Relaxed structures: Ni3Fe

Shear strain was applied to Ni3Fe between [100] and [001]. The strain is the decrease of the right angle between them, in hundredths of a radian. Indices refer to the conventional cell of the ordered crystal (Pmmn). On the hexagonal axes of the simpler crystal in which Fe and Ni aren't told apart, [001] is of the type <10-10> and [100] is of the type <0001>. Only the atoms relaxed in the strained cells.

Ni3Fe (Pmmn), spin-polarized, relaxed in PBE (SIESTA):
{"group": "Pmmn", "origin": 2, "cell": {"a": 4.066, "b": 5.033, "c": 4.358}, "sites": [["Fe", "2b", 0.25, 0.75, 0.167], ["Ni", "2a", 0.25, 0.25, 0.1713], ["Ni", "4e", 0.25, 0.5023, 0.6673]]}

Ni3Fe (Pmmn), +1.5% shear strain between [100] and [001], spin-polarized, relaxed in PBEsol (VASP):
{"group": "P2_1/m", "cell": {"a": 3.996, "b": 4.937, "c": 4.285, "beta": 90.86}, "sites": [["Fe", "2e", 0.25, 0.75, 0.8337], ["Ni", "2e", 0.2506, 0.25, 0.8302], ["Ni", "4f", 0.2499, 0.5015, 0.3326]]}

Ni3Fe (Pmmn), +1.5% shear strain between [100] and [001], spin-polarized, relaxed in PBE (SIESTA):
{"group": "P2_1/m", "cell": {"a": 4.065, "b": 5.033, "c": 4.358, "beta": 90.86}, "sites": [["Fe", "2e", 0.25, 0.75, 0.8337], ["Ni", "2e", 0.2509, 0.25, 0.8295], ["Ni", "4f", 0.2499, 0.5021, 0.3328]]}

Ni3Fe (Pmmn), +3% shear strain between [100] and [001], spin-polarized, relaxed in PBEsol (VASP):
{"group": "P2_1/m", "cell": {"a": 3.997, "b": 4.937, "c": 4.285, "beta": 91.72}, "sites": [["Fe", "2e", 0.2501, 0.75, 0.8333], ["Ni", "2e", 0.2511, 0.25, 0.8298], ["Ni", "4f", 0.2497, 0.5014, 0.3323]]}

Ni3Fe (Pmmn), +3% shear strain between [100] and [001], spin-polarized, relaxed in PBE (SIESTA):
{"group": "P2_1/m", "cell": {"a": 4.066, "b": 5.033, "c": 4.358, "beta": 91.72}, "sites": [["Fe", "2e", 0.2497, 0.75, 0.8322], ["Ni", "2e", 0.252, 0.25, 0.8283], ["Ni", "4f", 0.2497, 0.5019, 0.3318]]}

Ni3Fe (Pmmn), +4.5% shear strain between [100] and [001], spin-polarized, relaxed in PBEsol (VASP):
{"group": "P2_1/m", "cell": {"a": 3.997, "b": 4.937, "c": 4.286, "beta": 92.58}, "sites": [["Fe", "2e", 0.2502, 0.75, 0.8326], ["Ni", "2e", 0.2517, 0.25, 0.8291], ["Ni", "4f", 0.2497, 0.5014, 0.3316]]}

Ni3Fe (Pmmn), +4.5% shear strain between [100] and [001], spin-polarized, relaxed in PBE (SIESTA):
{"group": "P2_1/m", "cell": {"a": 4.066, "b": 5.033, "c": 4.359, "beta": 92.58}, "sites": [["Fe", "2e", 0.2517, 0.75, 0.831], ["Ni", "2e", 0.2534, 0.25, 0.8276], ["Ni", "4f", 0.249, 0.502, 0.3312]]}
